Crystal record: Cd2Sn2HgS5 (C2/m)

Cd2Sn2HgS5 was derived from Cd2Sn2HgSe5 (C2/m; itself made from CdSe by substitution) by replacing Se by S.

Method
We optimised the atoms and lattice with plane-wave PBEsol in our DFT code, keeping the symmetry.

Computing times, on virtual CPUs of a shared AMD EPYC server
Method | k-points | One run
PBEsol (our DFT code) | 7×7×5 | 2 min on 1 CPU
HSE06 (VASP) | 4×4×3 | not given
One run is the wall time to compute the 10-atom cell from scratch, at fixed geometry with those k-points, plus any analysis of its bands, orbitals and charges, which differs between methods.

A machine-learned potential finds that this structure, once disturbed, distorts and gains at least 26 meV per atom. The formation energy's elemental references include the S8 molecule.

Structure
The crystal is monoclinic (C2/m). Its primitive cell in JSON:
{"lattice_angstrom": [[6.1675, -2.7942, -0.0468], [6.1675, 2.7942, -0.0468], [-6.2163, 0.0, 6.2316]], "species": ["S", "S", "S", "S", "S", "Cd", "Cd", "Sn", "Sn", "Hg"], "fractional": [[0.0, 0.0, 0.0], [0.6011, 0.6011, 0.4187], [0.2133, 0.2133, 0.82], [0.7867, 0.7867, 0.18], [0.3989, 0.3989, 0.5813], [0.7016, 0.7016, 0.8037], [0.2984, 0.2984, 0.1963], [0.098, 0.098, 0.3973], [0.902, 0.902, 0.6027], [0.5, 0.5, 0.0]]}

Cd has 6 S at 2.65 to 2.80 Å; Sn has 6 S at 2.77 to 2.89 Å; Hg has 6 S at 2.65 to 2.93 Å.

Properties
Property | PBEsol
Formation energy (eV/atom) | −0.430
Volume per atom (Å³) | 21.32

It has no band gap in PBEsol. r2SCAN in our DFT code has no result, as its relaxation didn't settle in 14 steps. The hybrid HSE06 in our DFT code has no result, as its relaxation didn't settle in 14 steps.